Relaxed structures: TaMoSn2S8

Biaxial strain was applied to TaMoSn2S8 in the (010) plane. Positive strain is tensile. Indices refer to the conventional cell of the ordered crystal (Pmm2). The atoms and the rest of the lattice relaxed, so that the only stress is the imposed one.

TaMoSn2S8 (Pmm2), relaxed in PBE+D3(BJ) (VASP):
{"group": "Pmm2", "cell": {"a": 3.413, "b": 11.701, "c": 6.177}, "sites": [["Mo", "1b", 0, 0.5, 0.6613], ["S", "2g", 0, 0.133, 0.6935], ["S", "2g", 0, 0.3665, 0.3669], ["S", "2h", 0.5, 0.1362, 0.1407], ["S", "2h", 0.5, 0.3708, 0.8003], ["Sn", "1a", 0, 0, 0.335], ["Sn", "1d", 0.5, 0.5, 0.1635], ["Ta", "1c", 0.5, 0, 0.8372]]}

TaMoSn2S8 (Pmm2), relaxed in rev-vdW-DF2 (CP2K) (doubtful: it relaxed to a cell whose proportions differ from the given one's by over 8%):
{"group": "Pmm2", "cell": {"a": 3.464, "b": 11.668, "c": 6.454}, "sites": [["Mo", "1b", 0, 0.5, 0.647], ["S", "2g", 0, 0.1326, 0.7132], ["S", "2g", 0, 0.3637, 0.3701], ["S", "2h", 0.5, 0.1383, 0.1355], ["S", "2h", 0.5, 0.3706, 0.7841], ["Sn", "1a", 0, 0, 0.3371], ["Sn", "1d", 0.5, 0.5, 0.1591], ["Ta", "1c", 0.5, 0, 0.8512]]}

TaMoSn2S8 (Pmm2), -0.5% biaxial strain in the (010) plane, relaxed in r2SCAN+D3(BJ) (VASP):
{"group": "Pmm2", "cell": {"a": 3.405, "b": 12.065, "c": 6.129}, "sites": [["Mo", "1b", 0, 0.5, 0.6646], ["S", "2g", 0, 0.1286, 0.6895], ["S", "2g", 0, 0.3714, 0.3633], ["S", "2h", 0.5, 0.1312, 0.1428], ["S", "2h", 0.5, 0.3746, 0.8051], ["Sn", "1a", 0, 0, 0.3332], ["Sn", "1d", 0.5, 0.5, 0.1659], ["Ta", "1c", 0.5, 0, 0.8349]]}

TaMoSn2S8 (Pmm2), -0.5% biaxial strain in the (010) plane, relaxed in PBE+D3(BJ) (VASP):
{"group": "Pmm2", "cell": {"a": 3.396, "b": 11.752, "c": 6.146}, "sites": [["Mo", "1b", 0, 0.5, 0.6639], ["S", "2g", 0, 0.1329, 0.6908], ["S", "2g", 0, 0.367, 0.3678], ["S", "2h", 0.5, 0.1359, 0.1395], ["S", "2h", 0.5, 0.3708, 0.8032], ["Sn", "1a", 0, 0, 0.3338], ["Sn", "1d", 0.5, 0.5, 0.1647], ["Ta", "1c", 0.5, 0, 0.8349]]}

TaMoSn2S8 (Pmm2), -0.5% biaxial strain in the (010) plane, relaxed in rev-vdW-DF2 (CP2K):
{"group": "Pmm2", "cell": {"a": 3.447, "b": 11.71, "c": 6.421}, "sites": [["Mo", "1b", 0, 0.5, 0.6497], ["S", "2g", 0, 0.1326, 0.7097], ["S", "2g", 0, 0.3642, 0.3708], ["S", "2h", 0.5, 0.1379, 0.1347], ["S", "2h", 0.5, 0.3705, 0.7873], ["Sn", "1a", 0, 0, 0.3371], ["Sn", "1d", 0.5, 0.5, 0.1596], ["Ta", "1c", 0.5, 0, 0.8483]]}

TaMoSn2S8 (Pmm2), +0.5% biaxial strain in the (010) plane, relaxed in r2SCAN+D3(BJ) (VASP):
{"group": "Pmm2", "cell": {"a": 3.439, "b": 12.011, "c": 6.191}, "sites": [["Mo", "1b", 0, 0.5, 0.6628], ["S", "2g", 0, 0.1285, 0.6919], ["S", "2g", 0, 0.3712, 0.3647], ["S", "2h", 0.5, 0.1313, 0.1424], ["S", "2h", 0.5, 0.3747, 0.8025], ["Sn", "1a", 0, 0, 0.3324], ["Sn", "1d", 0.5, 0.5, 0.1657], ["Ta", "1c", 0.5, 0, 0.8361]]}

TaMoSn2S8 (Pmm2), +0.5% biaxial strain in the (010) plane, relaxed in PBE+D3(BJ) (VASP):
{"group": "Pmm2", "cell": {"a": 3.43, "b": 11.652, "c": 6.208}, "sites": [["Mo", "1b", 0, 0.5, 0.6605], ["S", "2g", 0, 0.133, 0.6945], ["S", "2g", 0, 0.3662, 0.3678], ["S", "2h", 0.5, 0.1366, 0.1402], ["S", "2h", 0.5, 0.3708, 0.7993], ["Sn", "1a", 0, 0, 0.3342], ["Sn", "1d", 0.5, 0.5, 0.164], ["Ta", "1c", 0.5, 0, 0.8377]]}

TaMoSn2S8 (Pmm2), +0.5% biaxial strain in the (010) plane, relaxed in rev-vdW-DF2 (CP2K) (doubtful: it relaxed to a cell whose proportions differ from the given one's by over 8%):
{"group": "Pmm2", "cell": {"a": 3.481, "b": 11.624, "c": 6.485}, "sites": [["Mo", "1b", 0, 0.5, 0.6452], ["S", "2g", 0, 0.1325, 0.7155], ["S", "2g", 0, 0.3633, 0.3702], ["S", "2h", 0.5, 0.1387, 0.1354], ["S", "2h", 0.5, 0.3706, 0.7819], ["Sn", "1a", 0, 0, 0.336], ["Sn", "1d", 0.5, 0.5, 0.1598], ["Ta", "1c", 0.5, 0, 0.853]]}

TaMoSn2S8 (Pmm2), +1% biaxial strain in the (010) plane, relaxed in r2SCAN+D3(BJ) (VASP):
{"group": "Pmm2", "cell": {"a": 3.456, "b": 11.984, "c": 6.221}, "sites": [["Mo", "1b", 0, 0.5, 0.6626], ["S", "2g", 0, 0.1285, 0.6925], ["S", "2g", 0, 0.371, 0.3662], ["S", "2h", 0.5, 0.1314, 0.1415], ["S", "2h", 0.5, 0.3748, 0.8019], ["Sn", "1a", 0, 0, 0.331], ["Sn", "1d", 0.5, 0.5, 0.1665], ["Ta", "1c", 0.5, 0, 0.836]]}

TaMoSn2S8 (Pmm2), +1% biaxial strain in the (010) plane, relaxed in PBE+D3(BJ) (VASP):
{"group": "Pmm2", "cell": {"a": 3.447, "b": 11.602, "c": 6.239}, "sites": [["Mo", "1b", 0, 0.5, 0.6584], ["S", "2g", 0, 0.1331, 0.6969], ["S", "2g", 0, 0.3657, 0.3675], ["S", "2h", 0.5, 0.1369, 0.1408], ["S", "2h", 0.5, 0.3708, 0.7969], ["Sn", "1a", 0, 0, 0.3347], ["Sn", "1d", 0.5, 0.5, 0.1633], ["Ta", "1c", 0.5, 0, 0.8395]]}

TaMoSn2S8 (Pmm2), +1% biaxial strain in the (010) plane, relaxed in rev-vdW-DF2 (CP2K) (doubtful: it relaxed to a cell whose proportions differ from the given one's by over 8%):
{"group": "Pmm2", "cell": {"a": 3.499, "b": 11.58, "c": 6.517}, "sites": [["Mo", "1b", 0, 0.5, 0.6428], ["S", "2g", 0, 0.1324, 0.7183], ["S", "2g", 0, 0.3628, 0.3698], ["S", "2h", 0.5, 0.1392, 0.1359], ["S", "2h", 0.5, 0.3708, 0.7791], ["Sn", "1a", 0, 0, 0.3357], ["Sn", "1d", 0.5, 0.5, 0.1599], ["Ta", "1c", 0.5, 0, 0.8553]]}

TaMoSn2S8 (Pmm2), +1% biaxial strain in the (010) plane, other dimensions held, relaxed in r2SCAN+D3(BJ) (VASP):
{"group": "Pmm2", "cell": {"a": 3.456, "b": 12.038, "c": 6.221}, "sites": [["Mo", "1b", 0, 0.5, 0.6615], ["S", "2g", 0, 0.128, 0.6937], ["S", "2g", 0, 0.3715, 0.3651], ["S", "2h", 0.5, 0.1309, 0.1426], ["S", "2h", 0.5, 0.3753, 0.8007], ["Sn", "1a", 0, 0, 0.3321], ["Sn", "1d", 0.5, 0.5, 0.1653], ["Ta", "1c", 0.5, 0, 0.8371]]}

TaMoSn2S8 (Pmm2), +1% biaxial strain in the (010) plane, other dimensions held, relaxed in PBE+D3(BJ) (VASP):
{"group": "Pmm2", "cell": {"a": 3.447, "b": 11.7, "c": 6.239}, "sites": [["Mo", "1b", 0, 0.5, 0.6597], ["S", "2g", 0, 0.1322, 0.6956], ["S", "2g", 0, 0.3668, 0.3686], ["S", "2h", 0.5, 0.1358, 0.1398], ["S", "2h", 0.5, 0.3716, 0.7981], ["Sn", "1a", 0, 0, 0.3334], ["Sn", "1d", 0.5, 0.5, 0.1645], ["Ta", "1c", 0.5, 0, 0.8382]]}

TaMoSn2S8 (Pmm2), +1% biaxial strain in the (010) plane, other dimensions held, relaxed in rev-vdW-DF2 (CP2K) (doubtful: it relaxed to a cell whose proportions differ from the given one's by over 8%):
{"group": "Pmm2", "cell": {"a": 3.499, "b": 11.669, "c": 6.517}, "sites": [["Mo", "1b", 0, 0.5, 0.6433], ["S", "2g", 0, 0.1317, 0.718], ["S", "2g", 0, 0.3637, 0.3701], ["S", "2h", 0.5, 0.1383, 0.1355], ["S", "2h", 0.5, 0.3714, 0.7794], ["Sn", "1a", 0, 0, 0.3356], ["Sn", "1d", 0.5, 0.5, 0.1603], ["Ta", "1c", 0.5, 0, 0.8548]]}
